Relaxed structures: CuMn2InSe4

In CuMn2InSe4, one Mn atom in 8 was replaced by Cr, Fe or Ag. All runs used one cell of 32 atoms, in which the atoms and the lattice relaxed.

CuMn2InSe4 (I-42m), spin-polarized, relaxed in HISS:
{"group": "I-42m", "cell": {"a": 5.86, "c": 11.756}, "sites": [["Cu", "2a", 0, 0, 0], ["In", "2b", 0, 0, 0.5], ["Mn", "4d", 0, 0.5, 0.25], ["Se", "8i", 0.2414, 0.2414, 0.1225]]}

Cr substituting for Mn in CuMn2InSe4 (I-42m), 1 in 8, spin-polarized, relaxed in r2SCAN:
{"group": "I-4", "cell": {"a": 8.267, "c": 23.081}, "sites": [["Cr", "2a", 0, 0, 0], ["Cu", "8g", 0.2468, 0.7518, 0.1246], ["In", "8g", 0.247, 0.2515, 0.124], ["Mn", "2b", 0, 0, 0.5], ["Mn", "2c", 0, 0.5, 0.25], ["Mn", "2d", 0, 0.5, 0.75], ["Mn", "4e", 0, 0, 0.2507], ["Mn", "4f", 0, 0.5, 0.5026], ["Se", "8g", 0.0115, 0.249, 0.8129], ["Se", "8g", 0.0134, 0.7519, 0.5635], ["Se", "8g", 0.0145, 0.2515, 0.3131], ["Se", "8g", 0.0146, 0.7473, 0.0603]]}

Cr substituting for Mn in CuMn2InSe4 (I-42m), 1 in 8, spin-polarized, relaxed in PBEsol:
{"group": "I-4", "cell": {"a": 8.104, "c": 22.816}, "sites": [["Cr", "2a", 0, 0, 0], ["Cu", "8g", 0.247, 0.753, 0.1246], ["In", "8g", 0.2475, 0.2515, 0.1241], ["Mn", "2b", 0, 0, 0.5], ["Mn", "2c", 0, 0.5, 0.25], ["Mn", "2d", 0, 0.5, 0.75], ["Mn", "4e", 0, 0, 0.251], ["Mn", "4f", 0, 0.5, 0.5027], ["Se", "8g", 0.0143, 0.249, 0.8111], ["Se", "8g", 0.0167, 0.7519, 0.5619], ["Se", "8g", 0.0176, 0.7482, 0.0589], ["Se", "8g", 0.0183, 0.2519, 0.3117]]}

Cr substituting for Mn in CuMn2InSe4 (I-42m), 1 in 8, spin-polarized, relaxed in r2SCAN+rVV10:
{"group": "I-4", "cell": {"a": 8.225, "c": 22.963}, "sites": [["Cr", "2a", 0, 0, 0], ["Cu", "8g", 0.2466, 0.7523, 0.1246], ["In", "8g", 0.2467, 0.2516, 0.124], ["Mn", "2b", 0, 0, 0.5], ["Mn", "2c", 0, 0.5, 0.25], ["Mn", "2d", 0, 0.5, 0.75], ["Mn", "4e", 0, 0, 0.2508], ["Mn", "4f", 0, 0.5, 0.5028], ["Se", "8g", 0.0118, 0.2489, 0.8128], ["Se", "8g", 0.0139, 0.7521, 0.5635], ["Se", "8g", 0.0153, 0.2516, 0.3131], ["Se", "8g", 0.0153, 0.7472, 0.0602]]}

Cr substituting for Mn in CuMn2InSe4 (I-42m), 1 in 8, spin-polarized, relaxed in HISS:
{"group": "I-4", "cell": {"a": 8.337, "c": 23.232}, "sites": [["Cr", "2a", 0, 0, 0], ["Cu", "8g", 0.2473, 0.7511, 0.1245], ["In", "8g", 0.2475, 0.2516, 0.1243], ["Mn", "2b", 0, 0, 0.5], ["Mn", "2c", 0, 0.5, 0.25], ["Mn", "2d", 0, 0.5, 0.75], ["Mn", "4e", 0, 0, 0.2504], ["Mn", "4f", 0, 0.5, 0.5025], ["Se", "8g", 0.007, 0.2491, 0.8141], ["Se", "8g", 0.0085, 0.7518, 0.5645], ["Se", "8g", 0.0087, 0.7465, 0.0615], ["Se", "8g", 0.0093, 0.2509, 0.314]]}

Cr substituting for Mn in CuMn2InSe4 (I-42m), 1 in 8, spin-polarized, relaxed in HSE06:
{"group": "I-4", "cell": {"a": 8.348, "c": 23.238}, "sites": [["Cr", "2a", 0, 0, 0], ["Cu", "8g", 0.2469, 0.7515, 0.1245], ["In", "8g", 0.2472, 0.2515, 0.1241], ["Mn", "2b", 0, 0, 0.5], ["Mn", "2c", 0, 0.5, 0.25], ["Mn", "2d", 0, 0.5, 0.75], ["Mn", "4e", 0, 0, 0.2506], ["Mn", "4f", 0, 0.5, 0.5027], ["Se", "8g", 0.0083, 0.249, 0.8135], ["Se", "8g", 0.01, 0.752, 0.5641], ["Se", "8g", 0.0105, 0.7469, 0.0607], ["Se", "8g", 0.0109, 0.2512, 0.3137]]}

Fe substituting for Mn in CuMn2InSe4 (I-42m), 1 in 8, spin-polarized, relaxed in r2SCAN:
{"group": "I-4", "cell": {"a": 8.2, "c": 23.337}, "sites": [["Cu", "8g", 0.2475, 0.7511, 0.1243], ["Fe", "2a", 0, 0, 0], ["In", "8g", 0.249, 0.7507, 0.8756], ["Mn", "2b", 0, 0, 0.5], ["Mn", "2c", 0, 0.5, 0.25], ["Mn", "2d", 0, 0.5, 0.75], ["Mn", "4e", 0, 0, 0.2508], ["Mn", "4f", 0, 0.5, 0.0007], ["Se", "8g", 0.0133, 0.7563, 0.0611], ["Se", "8g", 0.0138, 0.2494, 0.8125], ["Se", "8g", 0.0139, 0.2509, 0.3135], ["Se", "8g", 0.0142, 0.7493, 0.5625]]}

Fe substituting for Mn in CuMn2InSe4 (I-42m), 1 in 8, spin-polarized, relaxed in PBEsol:
{"group": "I-4", "cell": {"a": 8.056, "c": 22.965}, "sites": [["Cu", "8g", 0.2473, 0.7516, 0.1242], ["Fe", "2a", 0, 0, 0], ["In", "8g", 0.2488, 0.2498, 0.1243], ["Mn", "2b", 0, 0, 0.5], ["Mn", "2c", 0, 0.5, 0.25], ["Mn", "2d", 0, 0.5, 0.75], ["Mn", "4e", 0, 0, 0.2507], ["Mn", "4f", 0, 0.5, 0.0009], ["Se", "8g", 0.0165, 0.2493, 0.8111], ["Se", "8g", 0.0167, 0.7568, 0.059], ["Se", "8g", 0.0173, 0.7491, 0.5608], ["Se", "8g", 0.0178, 0.2509, 0.312]]}

Fe substituting for Mn in CuMn2InSe4 (I-42m), 1 in 8, spin-polarized, relaxed in r2SCAN+rVV10:
{"group": "I-4", "cell": {"a": 8.155, "c": 23.238}, "sites": [["Cu", "8g", 0.2474, 0.7511, 0.1243], ["Fe", "2a", 0, 0, 0], ["In", "8g", 0.2491, 0.7507, 0.8756], ["Mn", "2b", 0, 0, 0.5], ["Mn", "2c", 0, 0.5, 0.25], ["Mn", "2d", 0, 0.5, 0.75], ["Mn", "4e", 0, 0, 0.2508], ["Mn", "4f", 0, 0.5, 0.0007], ["Se", "8g", 0.0137, 0.7563, 0.061], ["Se", "8g", 0.0143, 0.2494, 0.8125], ["Se", "8g", 0.0145, 0.2509, 0.3134], ["Se", "8g", 0.0148, 0.7492, 0.5624]]}

Fe substituting for Mn in CuMn2InSe4 (I-42m), 1 in 8, spin-polarized, relaxed in HISS:
{"group": "I-4", "cell": {"a": 8.271, "c": 23.491}, "sites": [["Cu", "8g", 0.2484, 0.7506, 0.1245], ["Fe", "2a", 0, 0, 0], ["In", "8g", 0.2486, 0.7507, 0.8754], ["Mn", "2b", 0, 0, 0.5], ["Mn", "2c", 0, 0.5, 0.25], ["Mn", "2d", 0, 0.5, 0.75], ["Mn", "4e", 0, 0, 0.2508], ["Mn", "4f", 0, 0.5, 0.0004], ["Se", "8g", 0.0083, 0.2509, 0.3144], ["Se", "8g", 0.0084, 0.755, 0.0626], ["Se", "8g", 0.009, 0.7495, 0.5637], ["Se", "8g", 0.0091, 0.2494, 0.8135]]}

Fe substituting for Mn in CuMn2InSe4 (I-42m), 1 in 8, spin-polarized, relaxed in HSE06:
{"group": "I-4", "cell": {"a": 8.28, "c": 23.527}, "sites": [["Cu", "8g", 0.2482, 0.7507, 0.1245], ["Fe", "2a", 0, 0, 0], ["In", "8g", 0.2487, 0.7506, 0.8754], ["Mn", "2b", 0, 0, 0.5], ["Mn", "2c", 0, 0.5, 0.25], ["Mn", "2d", 0, 0.5, 0.75], ["Mn", "4e", 0, 0, 0.2508], ["Mn", "4f", 0, 0.5, 0.0004], ["Se", "8g", 0.0098, 0.7552, 0.0621], ["Se", "8g", 0.0099, 0.2509, 0.314], ["Se", "8g", 0.0106, 0.2494, 0.8131], ["Se", "8g", 0.0106, 0.7495, 0.5631]]}

Ag substituting for Mn in CuMn2InSe4 (I-42m), 1 in 8, spin-polarized, relaxed in r2SCAN:
{"group": "I-4", "cell": {"a": 8.212, "c": 23.501}, "sites": [["Ag", "2a", 0, 0, 0], ["Cu", "8g", 0.2469, 0.249, 0.374], ["In", "8g", 0.2475, 0.2521, 0.1243], ["Mn", "2b", 0, 0, 0.5], ["Mn", "2c", 0, 0.5, 0.25], ["Mn", "2d", 0, 0.5, 0.75], ["Mn", "4e", 0, 0, 0.2481], ["Mn", "4f", 0, 0.5, 0.0009], ["Se", "8g", 0.0125, 0.2512, 0.8135], ["Se", "8g", 0.0126, 0.2471, 0.3114], ["Se", "8g", 0.0129, 0.7492, 0.5627], ["Se", "8g", 0.0177, 0.742, 0.0648]]}

Ag substituting for Mn in CuMn2InSe4 (I-42m), 1 in 8, spin-polarized, relaxed in PBEsol:
{"group": "I-4", "cell": {"a": 8.072, "c": 23.161}, "sites": [["Ag", "2a", 0, 0, 0], ["Cu", "8g", 0.2466, 0.7533, 0.6262], ["In", "8g", 0.2472, 0.7477, 0.3752], ["Mn", "2b", 0, 0, 0.5], ["Mn", "2c", 0, 0.5, 0.25], ["Mn", "2d", 0, 0.5, 0.75], ["Mn", "4e", 0, 0, 0.2477], ["Mn", "4f", 0, 0.5, 0.0007], ["Se", "8g", 0.0154, 0.7488, 0.5611], ["Se", "8g", 0.0156, 0.2516, 0.8121], ["Se", "8g", 0.0157, 0.2468, 0.3095], ["Se", "8g", 0.0208, 0.74, 0.0638]]}

Ag substituting for Mn in CuMn2InSe4 (I-42m), 1 in 8, spin-polarized, relaxed in r2SCAN+rVV10:
{"group": "I-4", "cell": {"a": 8.166, "c": 23.401}, "sites": [["Ag", "2a", 0, 0, 0], ["Cu", "8g", 0.2469, 0.2485, 0.3739], ["In", "8g", 0.2472, 0.2521, 0.1242], ["Mn", "2b", 0, 0, 0.5], ["Mn", "2c", 0, 0.5, 0.25], ["Mn", "2d", 0, 0.5, 0.75], ["Mn", "4e", 0, 0, 0.248], ["Mn", "4f", 0, 0.5, 0.0008], ["Se", "8g", 0.013, 0.247, 0.3113], ["Se", "8g", 0.013, 0.2513, 0.8135], ["Se", "8g", 0.0133, 0.7491, 0.5626], ["Se", "8g", 0.0186, 0.7421, 0.0647]]}
